Relaxed structures: BeSe

A uniaxial stress strained BeSe along [110]. Positive strain is tensile. The atoms and the rest of the lattice relaxed, so that the only stress is the imposed one.

BeSe (F-43m), -2.4% uniaxial strain along [110], relaxed in PBEsol (Quantum ESPRESSO):
{"group": "Imm2", "cell": {"a": 3.54, "b": 3.629, "c": 5.178}, "sites": [["Be", "2a", 0, 0, 0.9985], ["Se", "2b", 0, 0.5, 0.7515]]}

BeSe (F-43m), -2.4% uniaxial strain along [110], relaxed in PBE (ABINIT):
{"group": "Imm2", "cell": {"a": 3.574, "b": 3.664, "c": 5.225}, "sites": [["Be", "2a", 0, 0, 0.9987], ["Se", "2b", 0, 0.5, 0.7513]]}

BeSe (F-43m), -2.4% uniaxial strain along [110], relaxed in SCAN (VASP):
{"group": "Imm2", "cell": {"a": 3.557, "b": 3.646, "c": 5.2}, "sites": [["Be", "2a", 0, 0, 0.9987], ["Se", "2b", 0, 0.5, 0.7513]]}

BeSe (F-43m), -1.2% uniaxial strain along [110], relaxed in PBEsol (Quantum ESPRESSO):
{"group": "Imm2", "cell": {"a": 3.583, "b": 3.628, "c": 5.154}, "sites": [["Be", "2a", 0, 0, 0.9992], ["Se", "2b", 0, 0.5, 0.7508]]}

BeSe (F-43m), -1.2% uniaxial strain along [110], relaxed in PBE (ABINIT):
{"group": "Imm2", "cell": {"a": 3.618, "b": 3.663, "c": 5.202}, "sites": [["Be", "2a", 0, 0, 0.0006], ["Se", "2b", 0, 0.5, 0.2494]]}

BeSe (F-43m), -1.2% uniaxial strain along [110], relaxed in SCAN (VASP):
{"group": "Imm2", "cell": {"a": 3.601, "b": 3.646, "c": 5.178}, "sites": [["Be", "2a", 0, 0, 0.0007], ["Se", "2b", 0, 0.5, 0.2493]]}

BeSe (F-43m), +1.2% uniaxial strain along [110], relaxed in PBEsol (Quantum ESPRESSO):
{"group": "Imm2", "cell": {"a": 3.626, "b": 3.67, "c": 5.104}, "sites": [["Be", "2a", 0, 0, 0.0007], ["Se", "2b", 0, 0.5, 0.2493]]}

BeSe (F-43m), +1.2% uniaxial strain along [110], relaxed in PBE (ABINIT):
{"group": "Imm2", "cell": {"a": 3.661, "b": 3.706, "c": 5.155}, "sites": [["Be", "2a", 0, 0, 0.9994], ["Se", "2b", 0, 0.5, 0.7506]]}

BeSe (F-43m), +1.2% uniaxial strain along [110], relaxed in SCAN (VASP):
{"group": "Imm2", "cell": {"a": 3.644, "b": 3.688, "c": 5.13}, "sites": [["Be", "2a", 0, 0, 0.0006], ["Se", "2b", 0, 0.5, 0.2494]]}

BeSe (F-43m), +2.4% uniaxial strain along [110], relaxed in PBEsol (Quantum ESPRESSO):
{"group": "Imm2", "cell": {"a": 3.625, "b": 3.714, "c": 5.079}, "sites": [["Be", "2a", 0, 0, 0.9986], ["Se", "2b", 0, 0.5, 0.7514]]}

BeSe (F-43m), +2.4% uniaxial strain along [110], relaxed in PBE (ABINIT):
{"group": "Imm2", "cell": {"a": 3.66, "b": 3.749, "c": 5.131}, "sites": [["Be", "2a", 0, 0, 0.9988], ["Se", "2b", 0, 0.5, 0.7512]]}

BeSe (F-43m), +2.4% uniaxial strain along [110], relaxed in SCAN (VASP):
{"group": "Imm2", "cell": {"a": 3.643, "b": 3.732, "c": 5.106}, "sites": [["Be", "2a", 0, 0, 0.9988], ["Se", "2b", 0, 0.5, 0.7512]]}

BeSe (F-43m), +2.4% uniaxial strain along [110], other dimensions held, relaxed in PBEsol (Quantum ESPRESSO):
{"group": "Imm2", "cell": {"a": 3.627, "b": 3.714, "c": 5.129}, "sites": [["Be", "2a", 0, 0, 0.0013], ["Se", "2b", 0, 0.5, 0.2487]]}

BeSe (F-43m), +2.4% uniaxial strain along [110], other dimensions held, relaxed in PBE (ABINIT):
{"group": "Imm2", "cell": {"a": 3.662, "b": 3.749, "c": 5.178}, "sites": [["Be", "2a", 0, 0, 0.9989], ["Se", "2b", 0, 0.5, 0.7511]]}

BeSe (F-43m), +2.4% uniaxial strain along [110], other dimensions held, relaxed in SCAN (VASP):
{"group": "Imm2", "cell": {"a": 3.645, "b": 3.732, "c": 5.154}, "sites": [["Be", "2a", 0, 0, 0.9989], ["Se", "2b", 0, 0.5, 0.7511]]}
